Computed properties of TiSn2Te6 (P-3m1)

TiSn2Te6 was modelled from TiSn2Se6 (P-3m1; itself made from SnSe2 by substitution) by replacing Se by Te.

Structure relaxed by PBE+D3(BJ) in the program GPAW. Also run on that structure: r2SCAN+rVV10 (VASP). Relaxed separately: PBE+rVV10L (VASP).

Computing times, on virtual CPUs of a shared server
Method | k-points | One run
PBE+D3(BJ) (GPAW) | 9×9×2 | 2.5 min on 2 CPUs
PBE+rVV10L (VASP) | 9×9×2 | not given
r2SCAN+rVV10 (VASP) | 9×9×2 | not given
HSE06 (VASP) | 5×5×1 | not given
One run is the wall time to compute the 9-atom cell from scratch, at fixed geometry with those k-points, plus any analysis of its bands, orbitals and charges, which differs between methods.

The density of states is a broadened average over interpolated bands, and can be 20% or more from the value at the Fermi level itself.

The crystal is trigonal (P-3m1). Its primitive cell in extended XYZ format, in Å:
9
Lattice="3.9668 0 0 -1.9834 3.4353 0 0 0 18.8739" pbc="T T T"
Ti 0 0 0
Te 1.983 1.145 4.406
Te 0 2.29 1.602
Te 1.983 1.145 10.736
Te 0 2.29 8.137
Te 1.983 1.145 17.272
Te 0 2.29 14.468
Sn 0 0 6.239
Sn 0 0 12.635

Property | Method and value
Formation energy (eV/atom) | PBE+D3(BJ) gives −0.277, PBE+rVV10L gives −0.275
Volume per atom (Å³) | PBE+D3(BJ) gives 28.58, PBE+rVV10L gives 30.03
Density of states at E_F (states/eV per atom) | PBE+D3(BJ) gives 0.57, r2SCAN+rVV10 gives 0.49, PBE+rVV10L gives 0.58

It has no band gap in PBE+D3(BJ), and the states at the Fermi level are mainly Te p and Ti d. Local-orbital optB88-vdW in the program CP2K disagrees on the volume per atom, giving 32.24 Å³.